Relaxed structures: GdS2

Films of GdS2 with (001) faces were cut to different thicknesses. Each has the bulk's composition, and bare surfaces. The in-plane lattice was held at the bulk's, and all atoms relaxed.

GdS2 (P21/c), spin-polarized, relaxed in r2SCAN:
{"group": "P2_1/c", "cell": {"a": 7.955, "b": 3.952, "c": 7.916, "beta": 90.17}, "sites": [["Gd", "4e", 0.2243, 0.211, 0.3706], ["S", "4e", 0.1321, 0.7374, 0.1258], ["S", "4e", 0.4967, 0.6584, 0.3905]]}

The (001) surface of GdS2 (P21/c), 3.9 Å film, spin-polarized, relaxed in PBEsol:
6
Lattice="3.8792 0 0 0 7.8637 0 0 0 14.9983" pbc="T T F"
S 1.108 7.499 6.001
S 2.412 3.55 6.625
Gd 3.059 6.231 7.25
Gd 0.82 1.635 7.748
S 1.468 4.316 8.373
S 2.771 0.367 8.997

The (001) surface of GdS2 (P21/c), 3.9 Å film, spin-polarized, relaxed in r2SCAN:
6
Lattice="3.9524 0 0 0 7.9548 0 0 0 14.9983" pbc="T T F"
S 1.108 7.564 5.996
S 2.444 3.6 6.617
Gd 3.096 6.31 7.249
Gd 0.857 1.648 7.749
S 1.509 4.358 8.381
S 2.844 0.393 9.002

The (001) surface of GdS2 (P21/c), 7.8 Å film, spin-polarized, relaxed in PBEsol:
12
Lattice="3.8792 0 0 0 7.8637 0 0 0 18.8807" pbc="T T F"
S 2.476 3.908 6.172
S 1.1 7.564 6.179
Gd 0.68 2.107 7.074
Gd 3.074 6.606 7.771
S 1.55 4.474 8.003
S 2.757 1.309 8.843
S 0.817 6.558 10.037
S 3.49 3.394 10.878
Gd 1.134 1.262 11.11
Gd 2.619 5.761 11.807
S 3.04 0.303 12.702
S 0.537 3.959 12.708

The (001) surface of GdS2 (P21/c), 11.6 Å film, spin-polarized, relaxed in PBEsol:
18
Lattice="3.8792 0 0 0 7.8637 0 0 0 22.7632" pbc="T T F"
S 2.46 3.682 6.396
S 1.096 6.978 6.472
Gd 0.754 1.664 6.867
S 1.369 3.942 8.232
Gd 3.086 6.157 8.206
S 2.884 1.049 8.673
S 0.991 6.806 10.3
S 3.272 3.905 10.482
Gd 1.067 1.751 10.595
Gd 2.812 6.118 12.168
S 0.607 3.964 12.281
S 2.889 1.063 12.463
S 0.995 6.82 14.09
S 2.51 3.927 14.531
Gd 0.794 1.712 14.557
Gd 3.125 6.205 15.896
S 2.783 0.891 16.291
S 1.419 4.187 16.367

The (001) surface of GdS2 (P21/c), 11.6 Å film, spin-polarized, relaxed in r2SCAN:
18
Lattice="3.9524 0 0 0 7.9548 0 0 0 22.7632" pbc="T T F"
S 2.517 3.826 6.131
S 1.155 7.276 6.309
Gd 0.761 1.868 6.781
S 1.521 4.199 7.978
Gd 3.2 6.424 8.028
S 2.949 1.206 8.617
S 1.009 6.921 10.241
S 3.391 3.942 10.479
Gd 1.103 1.77 10.642
Gd 2.85 6.19 12.121
S 0.561 4.018 12.284
S 2.943 1.039 12.522
S 1.003 6.754 14.147
Gd 0.752 1.536 14.735
S 2.431 3.761 14.785
Gd 3.192 6.092 15.982
S 2.797 0.684 16.455
S 1.435 4.134 16.632

The (001) surface of GdS2 (P21/c), 15.5 Å film, spin-polarized, relaxed in PBEsol:
24
Lattice="3.8792 0 0 0 7.8637 0 0 0 26.6456" pbc="T T F"
S 2.461 3.635 6.389
S 1.098 6.932 6.512
Gd 0.748 1.626 6.846
S 1.361 3.901 8.226
Gd 3.091 6.126 8.262
S 2.885 1.018 8.663
S 0.985 6.803 10.355
Gd 1.062 1.754 10.536
S 3.278 3.921 10.451
S 0.645 3.971 12.227
Gd 2.783 6.111 12.27
S 2.877 1.051 12.422
S 0.937 6.819 14.224
Gd 0.843 1.76 14.375
S 2.585 3.9 14.419
Gd 3.001 6.116 16.11
S 1.339 3.95 16.195
S 2.925 1.067 16.29
S 0.946 6.852 17.982
Gd 1.151 1.745 18.384
S 3.301 3.969 18.419
Gd 2.688 6.244 19.799
S 3.038 0.938 20.133
S 0.522 4.235 20.257

The (001) surface of GdS2 (P21/c), 15.5 Å film, spin-polarized, relaxed in r2SCAN:
24
Lattice="3.9524 0 0 0 7.9548 0 0 0 26.6456" pbc="T T F"
S 2.487 3.715 6.123
S 1.133 7.139 6.362
Gd 0.736 1.748 6.719
S 1.472 4.071 7.97
Gd 3.184 6.317 8.117
S 2.943 1.126 8.574
S 0.995 6.926 10.285
S 3.368 3.989 10.398
Gd 1.083 1.796 10.504
S 0.601 4.047 12.177
Gd 2.798 6.202 12.224
S 2.913 1.072 12.412
S 0.937 6.89 14.234
Gd 0.822 1.759 14.422
S 2.578 3.915 14.469
Gd 3.059 6.166 16.141
S 1.392 3.973 16.247
S 2.972 1.035 16.361
S 0.967 6.835 18.072
Gd 1.208 1.644 18.529
S 3.448 3.89 18.676
Gd 2.712 6.214 19.926
S 3.109 0.822 20.283
S 0.511 4.247 20.523
